Relaxed structures from a DFT study of As on Zn's site in ZnTe (F-43m)

They can include metastable forms and reference structures, such as a clean host or a free molecule. Learned potentials proposed many of the starting structures, and made any amorphous part.

A periodic cell (AsTe27Zn26, charge +1), relaxed in r2SCAN+rVV10:
54
Lattice="9.1221 0 -9.1221 0 9.1221 -9.1221 9.1221 9.1221 0" pbc="T T T"
Te 10.631 10.657 -16.738
Te 13.657 13.64 -16.713
Te 16.549 16.66 -16.532
Zn 9.127 6.056 -15.16
Te 10.624 7.599 -13.67
Te 13.672 10.611 -13.694
Te 10.651 13.639 -13.707
Te 16.71 13.652 -13.666
Te 13.688 16.675 -13.678
Te 7.59 10.657 -13.645
Zn 12.176 6.102 -12.167
Zn 12.167 12.144 -12.16
Zn 6.107 6.08 -12.138
Zn 9.122 9.136 -12.145
Te 10.841 16.657 -10.812
Te 4.6 10.658 -10.653
Te 16.69 10.717 -10.67
Te 13.702 13.652 -10.655
Te 10.643 4.586 -10.646
Te 7.608 7.604 -10.636
Te 13.678 7.602 -10.623
Te 10.641 10.644 -10.635
Te 7.62 13.723 -10.621
As 9.091 18.123 -9.154
Zn 6.047 3.078 -9.053
Zn 3.088 6.053 -9.113
Zn 9.13 6.107 -9.114
Zn 15.162 6.063 -9.107
Zn 6.099 9.135 -9.122
Zn 12.152 9.13 -9.116
Zn 9.12 12.169 -9.124
Te 7.599 4.587 -7.599
Te 4.576 7.598 -7.618
Te 10.649 7.6 -7.593
Te 7.609 10.643 -7.603
Te 13.653 10.65 -7.59
Te 10.625 13.71 -7.618
Zn 3.026 3.086 -6.093
Zn 9.053 3.058 -6.062
Zn 6.079 6.101 -6.065
Zn 12.153 6.073 -6.088
Zn 3.039 9.065 -6.083
Zn 9.127 9.13 -6.09
Zn 6.083 12.144 -6.079
Zn 5.997 0.078 -5.986
Te 4.556 4.574 -4.564
Te 7.621 7.603 -4.562
Te 10.653 10.649 -4.588
Zn 3.138 0.078 -3.124
Zn 0.066 3.077 -3.073
Zn 9.137 6.063 -3.076
Zn 6.068 9.083 -3.051
Zn 6.097 3.109 -3.025
Zn 3.061 3.061 -0.071

A periodic cell (AsTe27Zn26, charge -1), relaxed in r2SCAN+rVV10:
54
Lattice="9.1221 0 -9.1221 0 9.1221 -9.1221 9.1221 9.1221 0" pbc="T T T"
Te 10.616 10.511 -16.761
Te 13.596 13.601 -16.756
Te 16.436 16.634 -16.427
Zn 9.109 6.123 -15.178
Zn 12.19 9.142 -15.176
Zn 15.179 12.189 -15.185
Te 10.607 13.591 -13.774
Te 10.633 7.625 -13.663
Te 7.562 10.678 -13.662
Te 16.707 13.661 -13.657
Te 13.64 16.711 -13.732
Te 13.716 10.63 -13.647
Zn 9.104 9.15 -12.156
Zn 12.181 12.191 -12.183
Zn 15.166 15.201 -12.186
Zn 12.157 6.124 -12.14
Zn 15.302 9.24 -12.052
Zn 18.097 12.132 -12.082
Te 10.97 16.618 -10.963
Te 10.609 4.569 -10.671
Te 7.578 7.6 -10.665
Te 4.591 10.684 -10.68
Te 10.626 10.674 -10.651
Te 13.684 7.635 -10.633
Te 13.694 13.668 -10.642
Te 7.628 13.794 -10.616
Te 16.875 10.547 -10.478
Zn 15.269 12.133 -9.264
Zn 3.05 6.145 -9.108
Zn 9.112 6.094 -9.128
Zn 15.127 6.102 -9.068
Zn 6.091 9.149 -9.138
Zn 12.156 9.16 -9.118
Zn 9.119 12.208 -9.124
As 0.5 8.224 -8.666
Te 7.57 4.565 -7.632
Te 4.589 7.628 -7.602
Te 10.625 7.62 -7.615
Te 7.593 10.675 -7.614
Te 13.644 10.731 -7.636
Te 10.616 13.746 -7.621
Zn 9.055 2.98 -6.178
Zn 3.006 3.119 -6.113
Zn 6.111 6.123 -6.08
Zn 12.122 6.058 -6.117
Zn 9.124 9.161 -6.082
Zn 5.93 0.14 -6.022
Te 4.552 4.607 -4.569
Te 10.602 10.736 -4.592
Te 7.608 7.641 -4.55
Zn 3.115 0.158 -3.2
Zn 9.173 6.098 -3.121
Zn 6.11 3.161 -3.019
Zn 2.954 2.991 -0.066

A periodic cell (AsTe27Zn26, charge -1, atomic moments summing to 1 μB), relaxed in r2SCAN+rVV10:
54
Lattice="9.1221 0 -9.1221 0 9.1221 -9.1221 9.1221 9.1221 0" pbc="T T T"
Te 10.521 10.532 -16.848
Te 13.614 13.623 -16.727
Te 16.354 16.646 -16.364
Zn 12.105 9.228 -15.261
Zn 15.179 12.183 -15.18
Zn 9.048 6.091 -15.121
Te 10.636 13.619 -13.753
Te 10.613 7.646 -13.694
Te 13.689 10.612 -13.675
Te 13.664 16.735 -13.701
Te 7.596 10.747 -13.644
Te 16.721 13.608 -13.606
Zn 12.133 6.14 -12.162
Zn 9.098 9.168 -12.166
Zn 12.184 12.182 -12.186
Zn 15.191 15.204 -12.172
Zn 15.279 9.217 -12.085
Zn 18.163 12.073 -12.032
Te 11.013 16.636 -11.018
Te 10.627 4.57 -10.658
Te 7.583 7.62 -10.659
Te 13.668 7.634 -10.636
Te 10.625 10.685 -10.644
Te 4.603 10.752 -10.645
Te 13.76 13.602 -10.644
Te 7.638 13.836 -10.604
Te 16.896 10.433 -10.469
Zn 3.127 6.087 -9.192
Zn 15.332 12.068 -9.199
Zn 12.06 3.007 -9.083
Zn 9.106 6.088 -9.136
Zn 15.113 6.109 -9.054
Zn 6.077 9.168 -9.142
Zn 12.15 9.161 -9.116
Zn 9.121 12.236 -9.122
As 9.392 16.912 -8.864
Te 7.586 4.567 -7.615
Te 4.551 7.644 -7.626
Te 10.626 7.615 -7.615
Te 7.601 10.685 -7.615
Te 13.634 10.735 -7.621
Te 10.618 13.794 -7.626
Zn 9.16 3.002 -6.185
Zn 3.002 3.162 -6.117
Zn 6.084 6.138 -6.106
Zn 12.141 6.082 -6.1
Zn 9.128 9.162 -6.09
Zn 5.935 0.218 -5.949
Te 4.554 4.63 -4.566
Te 7.609 7.634 -4.572
Te 10.621 10.736 -4.604
Zn 3.176 0.224 -3.185
Zn 9.189 6.107 -3.13
Zn 6.127 3.202 -2.997

A periodic cell (AsTe27Zn26, charge -3), relaxed in r2SCAN+rVV10:
54
Lattice="9.1221 0 -9.1221 0 9.1221 -9.1221 9.1221 9.1221 0" pbc="T T T"
Zn 12.075 12.132 -18.084
Te 10.482 10.517 -16.889
Te 13.691 13.676 -16.868
Te 15.701 16.445 -15.851
Zn 12.089 9.247 -15.298
Zn 12.266 15.154 -15.254
Zn 15.167 12.278 -15.239
Te 10.631 7.587 -13.795
Te 13.723 10.629 -13.754
Te 10.687 13.632 -13.753
Te 16.827 13.714 -13.791
Te 7.635 10.74 -13.66
Te 13.449 16.769 -13.494
Zn 15.236 15.199 -12.312
Zn 12.147 6.131 -12.174
Zn 9.133 9.096 -12.243
Zn 12.21 12.133 -12.216
Zn 9.228 15.158 -12.191
Zn 15.282 9.262 -12.13
Zn 18.07 12.172 -12.147
Te 10.653 4.544 -10.683
Te 7.596 7.596 -10.697
Te 13.775 7.605 -10.68
Te 10.693 10.574 -10.691
Te 7.664 13.603 -10.717
Te 13.765 13.64 -10.723
Te 4.523 10.677 -10.625
Te 10.592 16.68 -10.575
Te 16.874 10.549 -10.539
Zn 6.207 3.023 -9.231
Zn 9.169 6.099 -9.177
Zn 6.083 9.146 -9.158
Zn 9.177 12.122 -9.163
Zn 12.22 15.161 -9.23
Zn 12.259 9.098 -9.123
As 8.591 16.876 -8.527
Te 10.727 13.611 -7.673
Te 7.622 4.593 -7.627
Te 4.552 7.606 -7.64
Te 10.684 7.6 -7.614
Te 7.61 10.644 -7.617
Te 13.655 10.767 -7.648
Zn 9.187 15.507 -6.616
Zn 9.213 3.01 -6.203
Zn 3.021 3.064 -6.062
Zn 6.112 6.145 -6.103
Zn 9.156 9.145 -6.09
Zn 5.79 0.348 -5.804
Te 4.573 4.592 -4.578
Te 7.648 7.605 -4.548
Te 10.619 10.68 -4.536
Zn 6.054 3.06 -3.024
Zn 2.87 0.036 -2.874
Zn 6.728 6.551 -0.255

A periodic cell (AsTe27Zn26, charge -2, atomic moments summing to 0.5 μB), relaxed in r2SCAN+rVV10:
54
Lattice="9.1221 0 -9.1221 0 9.1221 -9.1221 9.1221 9.1221 0" pbc="T T T"
Zn 12.029 12.092 -18.089
Te 10.439 10.45 -16.864
Te 13.654 13.645 -16.869
Te 15.854 16.37 -15.935
Zn 12.112 9.243 -15.284
Zn 12.234 15.129 -15.274
Zn 15.173 12.297 -15.229
Te 13.713 10.651 -13.756
Te 10.665 13.61 -13.775
Te 10.662 7.636 -13.717
Te 16.842 13.661 -13.724
Te 7.596 10.736 -13.626
Te 13.524 16.718 -13.559
Zn 15.257 15.155 -12.272
Zn 9.104 9.118 -12.192
Zn 15.255 9.263 -12.158
Zn 12.193 12.143 -12.219
Zn 9.217 15.162 -12.246
Zn 12.142 6.081 -12.149
Zn 18.082 12.112 -12.086
Te 10.632 4.52 -10.658
Te 7.586 7.586 -10.678
Te 13.709 7.655 -10.69
Te 10.654 10.626 -10.669
Te 13.76 13.617 -10.709
Te 7.649 13.71 -10.672
Te 10.739 16.663 -10.739
Te 4.54 10.69 -10.607
Te 16.84 10.484 -10.507
Zn 9.147 6.086 -9.16
Zn 15.311 12.116 -9.213
Zn 12.252 15.163 -9.227
Zn 6.094 9.146 -9.147
Zn 12.19 9.127 -9.111
Zn 9.142 12.173 -9.144
As 8.817 16.783 -8.717
Te 10.68 13.695 -7.662
Te 7.605 4.569 -7.622
Te 4.553 7.612 -7.637
Te 10.662 7.59 -7.609
Te 7.604 10.668 -7.617
Te 13.632 10.748 -7.624
Zn 0.125 6.48 -6.486
Zn 9.168 2.975 -6.194
Zn 2.99 3.1 -6.066
Zn 6.104 6.136 -6.107
Zn 9.141 9.145 -6.105
Zn 5.834 0.292 -5.85
Te 4.564 4.595 -4.573
Te 7.63 7.613 -4.562
Te 10.605 10.687 -4.557
Zn 2.991 0.107 -2.995
Zn 6.052 3.113 -2.981
Zn 6.644 6.686 -0.276

A periodic cell (AsTe27Zn26, atomic moments summing to 0.5 μB), relaxed in r2SCAN+rVV10:
54
Lattice="9.1221 0 -9.1221 0 9.1221 -9.1221 9.1221 9.1221 0" pbc="T T T"
Zn 12.098 12.1 -18.18
Zn 15.154 15.194 -18.184
Te 10.506 10.517 -16.864
Te 13.639 13.63 -16.711
Te 16.509 16.64 -16.469
Zn 12.089 9.184 -15.278
Zn 9.193 12.102 -15.268
Zn 15.198 12.167 -15.187
Zn 12.173 15.199 -15.192
Zn 9.136 6.083 -15.123
Te 10.655 7.631 -13.663
Te 13.648 10.628 -13.717
Te 10.653 13.634 -13.722
Te 13.709 16.698 -13.659
Te 7.63 10.709 -13.637
Te 16.728 13.65 -13.644
Zn 15.176 9.14 -12.187
Zn 12.178 12.168 -12.168
Zn 9.183 15.201 -12.202
Zn 6.117 6.085 -12.127
Zn 12.181 6.127 -12.137
Zn 9.128 9.148 -12.146
Zn 6.131 12.258 -12.114
Te 10.904 16.637 -10.845
Te 16.662 10.725 -10.692
Te 10.679 4.582 -10.609
Te 7.619 7.615 -10.625
Te 13.704 7.626 -10.608
Te 4.61 10.707 -10.615
Te 10.652 10.664 -10.625
Te 13.725 13.648 -10.638
Te 7.648 13.773 -10.594
Zn 3.128 6.078 -9.104
Zn 9.134 6.098 -9.108
Zn 6.099 9.148 -9.114
Zn 12.165 9.145 -9.105
Zn 9.137 12.195 -9.106
Zn 6.089 3.087 -9.032
Te 7.635 4.583 -7.559
Te 4.584 7.629 -7.585
Te 10.659 7.609 -7.583
Te 7.619 10.664 -7.589
Te 13.668 10.672 -7.568
Te 10.645 13.743 -7.599
Zn 3.047 3.118 -6.07
Zn 6.108 6.125 -6.056
Zn 9.143 9.148 -6.076
Zn 6.021 0.119 -5.944
Te 10.676 10.67 -4.567
Te 4.582 4.604 -4.537
Te 7.637 7.629 -4.537
Zn 3.178 0.112 -3.095
Zn 0.082 3.083 -3.027
As 8.698 8.558 -0.419

A periodic cell (AsTe27Zn26, charge -1), relaxed in r2SCAN+rVV10:
54
Lattice="9.1221 0 -9.1221 0 9.1221 -9.1221 9.1221 9.1221 0" pbc="T T T"
Zn 15.03 15.091 -18.163
Zn 12.09 12.09 -18.149
Te 10.507 10.548 -16.841
Te 13.574 13.604 -16.627
Te 16.497 16.602 -16.604
Zn 12.078 9.208 -15.294
Zn 9.097 6.095 -15.18
Zn 15.207 12.147 -15.18
Zn 9.372 12.156 -15.2
Zn 12.102 15.133 -15.056
Te 10.627 7.62 -13.695
Te 7.653 10.688 -13.687
Te 13.602 10.66 -13.718
Te 13.771 16.691 -13.694
Te 16.758 13.626 -13.649
Te 10.505 13.749 -13.571
Zn 15.118 9.151 -12.262
Zn 12.132 6.109 -12.159
Zn 3.231 9.217 -12.195
Zn 12.118 12.255 -12.225
Zn 6.123 6.053 -12.128
Zn 9.114 9.146 -12.147
Te 11.062 16.453 -11.043
Te 16.702 10.579 -10.701
Te 10.662 4.552 -10.612
Te 7.631 7.586 -10.618
Te 13.678 7.593 -10.642
Te 4.619 10.69 -10.592
Te 10.658 10.657 -10.64
Te 13.792 13.568 -10.629
Te 7.513 13.639 -10.546
Zn 3.182 6.075 -9.152
Zn 6.175 2.999 -9.051
Zn 9.137 6.077 -9.077
Zn 6.113 9.12 -9.104
Zn 12.157 9.125 -9.117
Zn 9.155 12.17 -9.1
Te 4.579 7.617 -7.582
Te 10.686 7.58 -7.561
Te 7.641 10.633 -7.573
Te 13.679 10.644 -7.588
Te 10.653 13.756 -7.636
Te 7.663 4.522 -7.55
Zn 3.03 3.1 -6.113
Zn 6.084 6.049 -6.103
Zn 9.18 9.126 -6.054
Zn 6.085 0.075 -6.01
Te 4.551 4.571 -4.554
Te 7.561 7.618 -4.603
Te 10.71 10.647 -4.555
Zn 6.101 3.054 -3.063
Zn 0.066 3.017 -3.006
Zn 8.425 6.77 -2.31
As 8.813 8.378 -0.545

A periodic cell (AsTe27Zn26, charge -1), relaxed in r2SCAN+rVV10:
54
Lattice="9.1221 0 -9.1221 0 9.1221 -9.1221 9.1221 9.1221 0" pbc="T T T"
Te 13.686 13.723 -16.724
Te 10.89 10.952 -16.471
Te 16.577 16.646 -16.484
Zn 15.044 12.074 -15.133
Zn 18.133 15.088 -15.067
Te 13.542 10.435 -13.805
Te 7.564 10.699 -13.696
Te 10.606 13.715 -13.653
Te 13.643 16.718 -13.689
Te 10.547 7.527 -13.624
Te 16.622 13.551 -13.637
Zn 12.205 12.066 -12.303
Zn 9.077 9.179 -12.172
Zn 15.174 15.183 -12.176
Zn 12.182 6.126 -12.125
Zn 15.192 9.363 -12.146
Zn 18.134 12.101 -12.075
Te 10.845 16.638 -10.763
Te 10.585 4.602 -10.687
Te 7.553 7.626 -10.675
Te 4.524 10.692 -10.661
Te 10.615 10.671 -10.66
Te 13.701 13.554 -10.733
Te 13.69 7.668 -10.646
Te 7.575 13.741 -10.624
Te 16.815 10.539 -10.522
Zn 12.143 3.172 -9.185
Zn 15.259 12.106 -9.213
Zn 12.265 15.081 -9.223
Zn 9.088 6.121 -9.14
Zn 15.173 6.163 -9.103
Zn 6.057 9.183 -9.149
Zn 12.135 9.151 -9.13
Zn 9.097 12.192 -9.12
As 0.582 8.72 -8.501
Te 4.597 7.521 -7.696
Te 7.538 4.598 -7.645
Te 10.608 7.622 -7.613
Te 7.558 10.674 -7.603
Te 13.643 10.69 -7.619
Te 10.601 13.737 -7.617
Zn 2.287 8.294 -6.822
Zn 9.043 3.159 -6.099
Zn 6.089 6.12 -6.059
Zn 12.112 6.089 -6.096
Zn 9.082 9.144 -6.088
Zn 12.118 12.216 -6.102
Zn 5.971 0.082 -6.03
Te 4.534 4.594 -4.568
Te 10.595 10.689 -4.583
Te 7.558 7.661 -4.538
Zn 3.051 0.08 -3.12
Zn 6.062 3.103 -3.034
Zn 9.08 6.14 -3.05

A periodic cell (AsTe27Zn26, charge -1, atomic moments summing to 1 μB), relaxed in r2SCAN+rVV10:
54
Lattice="9.1221 0 -9.1221 0 9.1221 -9.1221 9.1221 9.1221 0" pbc="T T T"
Zn 12.021 12.052 -18.154
Zn 15.105 15.185 -18.162
Te 10.458 10.409 -16.889
Te 13.593 13.584 -16.71
Te 16.356 16.628 -16.36
Zn 12.084 9.204 -15.268
Zn 9.193 12.05 -15.319
Zn 15.176 12.168 -15.166
Zn 12.169 15.186 -15.178
Zn 9.05 6.109 -15.104
Te 10.629 7.627 -13.659
Te 13.669 10.596 -13.681
Te 10.635 13.588 -13.748
Te 13.686 16.726 -13.657
Te 7.609 10.716 -13.631
Te 16.713 13.626 -13.614
Zn 12.183 12.168 -12.175
Zn 9.184 15.188 -12.224
Zn 9.067 3.012 -12.051
Zn 6.094 6.081 -12.131
Zn 12.153 6.128 -12.122
Zn 9.109 9.151 -12.139
Zn 15.255 9.209 -12.092
Te 11.015 16.613 -10.992
Te 10.648 4.558 -10.615
Te 7.608 7.605 -10.617
Te 13.683 7.633 -10.604
Te 4.595 10.718 -10.611
Te 10.636 10.672 -10.619
Te 13.744 13.614 -10.633
Te 7.612 13.766 -10.607
Te 16.828 10.539 -10.515
As 8.843 16.921 -9.405
Zn 3.143 6.095 -9.168
Zn 6.173 3.004 -9.143
Zn 9.134 6.081 -9.092
Zn 6.089 9.152 -9.113
Zn 12.161 9.158 -9.085
Zn 9.125 12.223 -9.106
Te 7.614 4.558 -7.573
Te 4.575 7.625 -7.592
Te 10.653 7.609 -7.57
Te 7.612 10.675 -7.589
Te 13.634 10.739 -7.587
Te 10.597 13.833 -7.632
Zn 2.985 3.194 -6.116
Zn 6.109 6.127 -6.065
Zn 9.139 9.157 -6.06
Zn 5.94 0.197 -5.933
Te 10.632 10.745 -4.587
Te 4.557 4.618 -4.545
Te 7.625 7.63 -4.535
Zn 3.167 0.209 -3.161
Zn 6.106 3.142 -2.995

A periodic cell (AsTe27Zn26, charge -2, atomic moments summing to 0.5 μB), relaxed in r2SCAN+rVV10:
54
Lattice="9.1221 0 -9.1221 0 9.1221 -9.1221 9.1221 9.1221 0" pbc="T T T"
Zn 15.128 15.191 -18.137
Te 10.504 10.481 -16.877
Te 13.595 13.622 -16.693
Te 16.621 16.678 -16.603
Zn 9.245 12.119 -15.304
Zn 12.102 9.261 -15.224
Zn 15.153 12.147 -15.172
Zn 12.125 15.178 -15.125
Zn 18.138 15.159 -15.109
Te 13.82 16.73 -13.798
Te 10.61 7.615 -13.685
Te 7.631 10.705 -13.676
Te 10.553 13.647 -13.68
Te 13.64 10.652 -13.63
Te 16.667 13.614 -13.605
Zn 12.14 6.147 -12.133
Zn 9.108 9.152 -12.143
Zn 15.247 9.251 -12.091
Zn 18.171 12.119 -12.063
Zn 12.209 12.29 -12.127
Zn 15.126 15.134 -12.092
Te 11.497 16.402 -11.37
Te 10.624 4.579 -10.637
Te 7.571 7.603 -10.648
Te 13.691 7.623 -10.611
Te 10.638 10.673 -10.627
Te 4.599 10.755 -10.649
Te 7.603 13.74 -10.585
Te 16.894 10.487 -10.519
Te 13.687 13.674 -10.501
As 9.394 16.795 -9.547
Zn 15.311 12.117 -9.298
Zn 6.027 9.132 -9.154
Zn 12.039 2.989 -9.056
Zn 9.093 6.101 -9.098
Zn 12.159 9.159 -9.094
Zn 9.104 12.181 -9.098
Zn 2.336 6.74 -8.714
Te 7.596 4.541 -7.604
Te 4.514 7.65 -7.575
Te 10.646 7.602 -7.582
Te 7.565 10.632 -7.602
Te 13.705 10.701 -7.632
Te 10.588 13.68 -7.531
Zn 6.117 0.115 -6.109
Zn 3.091 3.107 -6.106
Zn 6.098 6.102 -6.1
Zn 9.123 9.134 -6.073
Te 10.621 10.744 -4.626
Te 4.567 4.615 -4.539
Te 7.583 7.644 -4.537
Zn 3.255 0.291 -3.297
Zn 6.15 3.137 -3.03
Zn 9.121 6.348 -2.829

A periodic cell (AsTe27Zn26, charge -2, atomic moments summing to 0.5 μB), relaxed in r2SCAN+rVV10:
54
Lattice="9.1221 0 -9.1221 0 9.1221 -9.1221 9.1221 9.1221 0" pbc="T T T"
Te 10.462 10.47 -16.879
Te 13.617 13.594 -16.787
Te 16.036 16.394 -15.973
Zn 12.119 9.254 -15.279
Zn 12.199 15.177 -15.239
Zn 15.228 12.271 -15.149
Te 10.636 13.626 -13.765
Te 10.654 7.641 -13.731
Te 13.711 10.638 -13.731
Te 7.575 10.748 -13.662
Te 16.858 13.685 -13.718
Te 13.576 16.725 -13.592
Zn 15.264 15.133 -12.274
Zn 12.132 6.091 -12.164
Zn 9.072 9.131 -12.224
Zn 12.174 12.145 -12.227
Zn 9.206 15.22 -12.225
Zn 15.262 9.241 -12.127
Zn 18.036 12.121 -12.086
Te 10.815 16.661 -10.766
Te 10.612 4.536 -10.675
Te 7.577 7.594 -10.686
Te 13.677 7.639 -10.675
Te 10.619 10.636 -10.691
Te 13.765 13.601 -10.733
Te 4.564 10.708 -10.631
Te 7.632 13.781 -10.61
Te 16.834 10.489 -10.5
Zn 9.128 6.092 -9.164
Zn 15.298 12.113 -9.222
Zn 12.281 15.131 -9.239
Zn 15.218 6.225 -9.082
Zn 12.15 9.135 -9.134
Zn 6.087 9.151 -9.148
Zn 9.125 12.184 -9.145
Zn 12.018 2.975 -9.047
As 8.787 16.817 -8.861
Te 10.738 13.644 -7.677
Te 7.589 4.573 -7.633
Te 4.548 7.614 -7.644
Te 10.642 7.598 -7.61
Te 7.599 10.671 -7.612
Te 13.621 10.732 -7.649
Zn 0.483 6.729 -6.828
Zn 9.17 2.986 -6.215
Zn 6.094 6.142 -6.114
Zn 9.139 9.159 -6.094
Zn 3.021 3.072 -6.047
Zn 5.845 0.257 -5.925
Te 4.572 4.601 -4.568
Te 7.618 7.623 -4.566
Te 10.604 10.693 -4.545
Zn 3.034 0.106 -3.038
Zn 6.101 3.154 -2.972

A periodic cell (AsTe27Zn26, charge -2, atomic moments summing to 0.5 μB), relaxed in r2SCAN+rVV10:
54
Lattice="9.1221 0 -9.1221 0 9.1221 -9.1221 9.1221 9.1221 0" pbc="T T T"
Zn 12.042 12.105 -18.144
Zn 15.061 15.118 -18.13
Te 10.493 10.476 -16.881
Te 13.569 13.596 -16.635
Te 16.487 16.663 -16.585
Zn 12.083 9.232 -15.263
Zn 9.304 12.106 -15.279
Zn 15.179 12.147 -15.152
Zn 18.145 15.237 -15.168
Zn 12.074 15.125 -15.084
Te 13.741 16.72 -13.753
Te 10.606 7.626 -13.69
Te 13.639 10.627 -13.66
Te 7.605 10.688 -13.701
Te 16.725 13.63 -13.632
Te 10.488 13.668 -13.646
Zn 9.089 9.164 -12.157
Zn 12.124 12.25 -12.228
Zn 15.18 15.184 -12.152
Zn 12.129 6.14 -12.141
Zn 15.227 9.246 -12.1
Zn 9.059 2.995 -12.047
Te 11.278 16.379 -11.328
Te 10.635 4.571 -10.62
Te 7.591 7.601 -10.639
Te 13.677 7.61 -10.611
Te 4.598 10.725 -10.595
Te 10.628 10.668 -10.635
Te 7.476 13.636 -10.576
Te 13.777 13.563 -10.621
Te 16.888 10.475 -10.513
As 9.377 16.82 -9.364
Zn 6.232 2.96 -9.183
Zn 3.14 6.149 -9.198
Zn 9.106 6.093 -9.085
Zn 6.089 9.142 -9.109
Zn 12.143 9.144 -9.102
Zn 9.11 12.194 -9.106
Te 10.607 13.806 -7.667
Te 7.621 4.536 -7.572
Te 4.57 7.63 -7.576
Te 10.648 7.596 -7.561
Te 7.619 10.641 -7.561
Te 13.656 10.709 -7.623
Zn 12.109 12.281 -6.17
Zn 6.031 0.105 -6.062
Zn 6.104 6.086 -6.07
Zn 9.162 9.136 -6.019
Te 4.52 4.6 -4.569
Te 10.659 10.745 -4.582
Te 7.579 7.64 -4.52
Zn 3.225 0.231 -3.158
Zn 6.066 3.07 -3.084
Zn 8.567 6.753 -2.271

A periodic cell (AsTe64Zn63, charge +1), relaxed in r2SCAN+rVV10:
128
Lattice="-12.1628 0 12.1628 0 12.1628 12.1628 -12.1628 12.1628 0" pbc="T T T"
Zn -6.076 6.076 0.011
Zn -9.079 9.078 0.021
Zn -3.084 3.081 0.051
Zn -9.12 6.087 3.043
Zn -6.079 9.12 3.043
Zn -3.112 0.039 3.11
Zn -6.094 3.055 3.05
Zn -0.056 3.082 3.084
Zn -3.052 6.099 3.051
Zn -12.142 9.08 3.083
Zn -9.098 12.12 3.064
Te -4.561 4.566 4.563
Te -7.602 7.605 4.561
Te -10.649 10.641 4.566
Te -13.69 13.681 4.579
Zn -6.081 0.006 6.082
Zn -9.112 3.055 6.069
Zn -3.051 3.056 6.095
Zn -12.151 6.075 6.087
Zn -6.08 6.093 6.083
Zn -0.013 6.076 6.076
Zn -15.199 9.117 6.093
Zn -9.119 9.12 6.084
Zn -3.044 9.121 6.079
Zn -6.083 12.144 6.08
Zn -12.164 12.162 6.098
Zn -9.124 15.198 6.085
Te -7.6 4.566 7.602
Te -10.645 7.604 7.602
Te -4.557 7.606 7.606
Te -13.684 10.639 7.605
Te -7.604 10.64 7.604
Te -16.722 13.68 7.604
Te -10.643 13.683 7.604
Te -13.684 16.723 7.605
Zn -9.052 0.04 9.052
Zn -12.112 3.08 9.079
Zn -6.068 3.056 9.112
Zn -15.201 6.088 9.124
Zn -9.112 6.099 9.111
Zn -3.041 6.087 9.121
Zn -18.233 9.117 9.126
Zn -12.163 9.126 9.124
Zn -6.084 9.121 9.119
Zn -0.025 9.08 9.077
Zn -3.071 12.123 9.091
Zn -15.202 12.165 9.124
Zn -9.126 12.163 9.124
Zn -12.164 15.205 9.124
Zn -6.088 15.2 9.122
Zn -9.124 18.235 9.12
Te -10.641 4.577 10.64
Te -13.684 7.602 10.642
Te -7.601 7.604 10.644
Te -16.721 10.639 10.641
Te -10.644 10.641 10.644
Te -4.568 10.642 10.648
Te -19.747 13.681 10.636
Te -13.683 13.682 10.643
Te -7.604 13.683 10.641
Te -16.721 16.723 10.641
Te -10.641 16.722 10.642
Te -13.679 19.761 10.646
Zn -9.079 3.083 12.107
Zn -3.087 9.079 12.137
Zn -12.164 6.1 12.162
Zn -6.087 6.076 12.15
Zn -15.202 9.126 12.163
Zn -9.125 9.125 12.161
Zn -18.228 12.162 12.162
Zn -12.163 12.166 12.162
Zn -6.099 12.163 12.162
Zn -15.201 15.205 12.161
Zn -9.125 15.205 12.164
Zn -12.163 18.235 12.163
As -12.16 24.283 12.166
Te -13.685 4.577 13.685
Te -16.724 7.604 13.681
Te -10.642 7.602 13.683
Te -19.761 10.641 13.677
Te -13.682 10.641 13.681
Te -7.605 10.639 13.684
Te -16.722 13.683 13.683
Te -10.643 13.683 13.683
Te -4.577 13.681 13.689
Te -22.748 13.771 13.74
Te -19.759 16.727 13.684
Te -13.684 16.722 13.684
Te -7.604 16.724 13.685
Te -16.739 19.747 13.69
Te -10.645 19.762 13.681
Te -13.812 22.716 13.804
Zn -9.127 6.086 15.199
Zn -12.165 9.125 15.2
Zn -6.095 9.117 15.198
Zn -15.202 12.163 15.2
Zn -9.125 12.166 15.201
Zn -18.241 15.199 15.202
Zn -12.162 15.205 15.201
Zn -15.206 18.235 15.202
Te -13.681 7.604 16.724
Te -16.722 10.64 16.721
Te -10.641 10.639 16.721
Te -19.761 13.676 16.727
Te -13.684 13.683 16.721
Te -7.602 13.681 16.723
Te -22.805 16.727 16.729
Te -16.725 16.719 16.724
Te -10.64 16.724 16.721
Te -13.69 19.745 16.738
Te -19.765 19.756 16.723
Te -16.742 22.782 16.742
Zn -9.127 9.117 18.231
Zn -12.163 12.163 18.226
Zn -15.204 15.2 18.238
Zn -18.246 18.238 18.243
Te -10.636 13.681 19.748
Te -19.747 22.782 19.747
Te -13.678 10.642 19.757
Te -16.726 13.68 19.762
Te -19.764 16.719 19.763
Te -13.685 16.724 19.763
Te -22.799 19.748 19.75
Te -16.724 19.757 19.764
Te -22.682 22.716 22.679
Te -13.736 13.756 22.754
Te -16.726 16.724 22.803
Te -19.751 19.745 22.797
